Computed properties of Ru2Ir2Cu3Al7 (P4mm)

The starting structure is that of RuAl (Pm-3m), with 3/7 of the Ru replaced by Cu and 2/7 of the Ru replaced by Ir in one ordered arrangement.

VASP relaxed the cell in PBE, with PBE PAW potentials (Al, Cu, Ru_pv, Ir), a 500 eV cutoff, Gaussian smearing of 0.1 eV. A copy was also relaxed with the machine-learned potential PET-OMAD-S.

Computing times, on virtual CPUs of a shared server
Method | k-points | One run
PBE (VASP) | 11×11×2 | 3.2 min on 4 CPUs
PET-OMAD-S | n/a | under 1 s on 1 CPU
One run is the wall time to compute the 14-atom cell from scratch, at fixed geometry with those k-points, plus any analysis of its bands, orbitals and charges, which differs between methods.

The density of states is a broadened average over interpolated bands, and can be 20% or more from the value at the Fermi level itself.

data_Ru2Ir2Cu3Al7
_symmetry_space_group_name_H-M 'P4mm'
_symmetry_Int_Tables_number 99
_cell_length_a 3.019
_cell_length_b 3.019
_cell_length_c 20.75
_cell_angle_alpha 90
_cell_angle_beta 90
_cell_angle_gamma 90
loop_
_atom_site_label
_atom_site_fract_x
_atom_site_fract_y
_atom_site_fract_z
Al1 0 0 0.0016
Al2 0 0 0.1401
Al3 0 0 0.2867
Al4 0 0 0.4286
Al5 0 0 0.5722
Al6 0 0 0.7165
Al7 0 0 0.8535
Cu1 0.5 0.5 0.36
Cu2 0.5 0.5 0.4998
Cu3 0.5 0.5 0.642
Ru1 0.5 0.5 0.0723
Ru2 0.5 0.5 0.7816
Ir1 0.5 0.5 0.2181
Ir2 0.5 0.5 0.927

Method | Formation energy (eV/atom) | Volume per atom (Å³) | Bulk modulus (GPa) | Density of states within 0.4 eV of E_F (states/eV per atom)
PBE | −0.574 | 13.51 | n/a | 0.28
PET-OMAD-S | −0.567 | 13.07 | 168 | n/a

It has no band gap in PBE.

At 0 K, PET-OMAD-S finds it unstable, with imaginary vibration in a supercell of 56 atoms (down to 59i cm⁻¹).